Computed properties of Nb2CoPtGe2 (Pmc21)

This crystal was modelled from NbCoGe (Pnma) by replacing 50% of the Co by Pt in an ordered pattern.

Method
r2SCAN: meta-GGA DFT (VASP), gave the structure
PBEsol: plane-wave DFT (VASP), relaxed for itself
SevenNet-l3i5: machine-learned potential, relaxed for itself

Computing times, on virtual CPUs of a shared Intel Xeon server
Method | k-points | One run
r2SCAN (VASP) | 5×8×5 | not given
r2SCAN (GPAW) | 5×8×5 | 7.9 min on 8 CPUs
PBEsol (VASP) | 5×8×5 | not given
SevenNet-l3i5 | n/a | 1.2 s on 1 CPU
One run is the wall time to compute the 12-atom cell from scratch, at fixed geometry with those k-points, plus any analysis of its bands, orbitals and charges, which differs between methods.

The properties listed below are for a state with no moment on Co. The density of states is a broadened average over interpolated bands, and can be 20% or more from the value at the Fermi level itself.

Structure
data_Nb2CoPtGe2
_symmetry_space_group_name_H-M 'Pmc21'
_symmetry_Int_Tables_number 26
_cell_length_a 3.794
_cell_length_b 7.34
_cell_length_c 6.438
_cell_angle_alpha 90
_cell_angle_beta 90
_cell_angle_gamma 90
loop_
_atom_site_label
_atom_site_fract_x
_atom_site_fract_y
_atom_site_fract_z
Pt1 0.5 0.1854 0.8523
Co1 0 0.3056 0.1409
Ge1 0.5 0.1394 0.235
Ge2 0 0.6073 0.2677
Nb1 0.5 0.4256 0.4759
Nb2 0 0.0802 0.5281

Properties
Property | Method and value
Formation energy (eV/atom) | r2SCAN gives −0.519, PBEsol gives −0.579, SevenNet-l3i5 gives −0.524
Volume per atom (Å³) | r2SCAN gives 14.94, PBEsol gives 14.71, SevenNet-l3i5 gives 15.29
Bulk modulus (GPa) | SevenNet-l3i5 gives 193
Density of states within 0.4 eV of E_F (states/eV per atom) | r2SCAN gives 0.57, PBEsol gives 0.61

It has no band gap in r2SCAN, and the states at the Fermi level are mainly Nb d and Co d.

Stability
At 0 K, SevenNet-l3i5 finds no imaginary vibration in a supercell of 48 atoms.